Crystal record: Pb4Hf2ZrSnO12 (Amm2)

Pb4Hf2ZrSnO12 was modelled from Pb2HfTiO6 (Pmm2; itself made from BaTiO3 by substitution) by replacing Ti by Zr, then replacing 50% of the Zr by Sn in an ordered pattern.

We optimised the atoms and lattice with plane-wave PBEsol, keeping the symmetry. We then ran the hybrid PBEsol0 on the result. For comparison we relaxed it with the machine-learned potential SevenNet-0.

Computing times, on virtual CPUs of a shared Intel Xeon (Granite Rapids) server
Method | k-points | One run
PBEsol | 4×4×3 | 3 min on 1 CPU
r2SCAN | 4×4×3 | 98 s on 1 CPU
PBEsol0 | 2×2×2 | 5.1 min on 2 CPUs
SevenNet-0 | n/a | under 1 s on 1 CPU
One run is the wall time to compute the 20-atom cell from scratch, at fixed geometry with those k-points, plus any analysis of its bands, orbitals and charges, which differs between methods.

A machine-learned potential finds that this structure, once disturbed, distorts and gains at least 11 meV per atom. Spin-orbit coupling is left out of the properties listed below, though the crystal holds Pb.

The crystal is orthorhombic (Amm2). Its primitive cell in POSCAR format:
Pb4Hf2ZrSnO12
1.0
-4.1066 0 -4.1784
4.1066 0 -4.1784
0 -8.2117 0
O Sn Zr Hf Pb
12 1 1 2 4
Direct
0.2629 0.7618 0
0.7618 0.2629 0
0.5121 0.5121 0.7507
0.0138 0.0138 0.7495
0.7821 0.7821 0
0.281 0.281 0
0.2634 0.765 0.5
0.765 0.2634 0.5
0.5121 0.5121 0.2493
0.0138 0.0138 0.2505
0.2806 0.2806 0.5
0.7838 0.7838 0.5
0.0398 0.0398 0.5
0.5459 0.5459 0.5
0.5461 0.5461 0
0.043 0.043 0
0.5736 0.0827 0.7498
0.0827 0.5736 0.7498
0.5736 0.0827 0.2502
0.0827 0.5736 0.2502

Method | Band gap (eV) | Formation energy (eV/atom) | Volume per atom (Å³) | Harmonic-mean electron mass (m_e)
PBEsol | 2.23 | −2.281 | 14.09 | 0.319
PBEsol0 | 3.93 | n/a | n/a | n/a
SevenNet-0 | n/a | −2.281 | 14.59 | n/a

In PBEsol the valence edge is mainly O p and Pb s; the conduction edge is mainly Pb p.

At 0 K, PBEsol finds it unstable, with imaginary vibration at the zone centre (down to 85i cm⁻¹).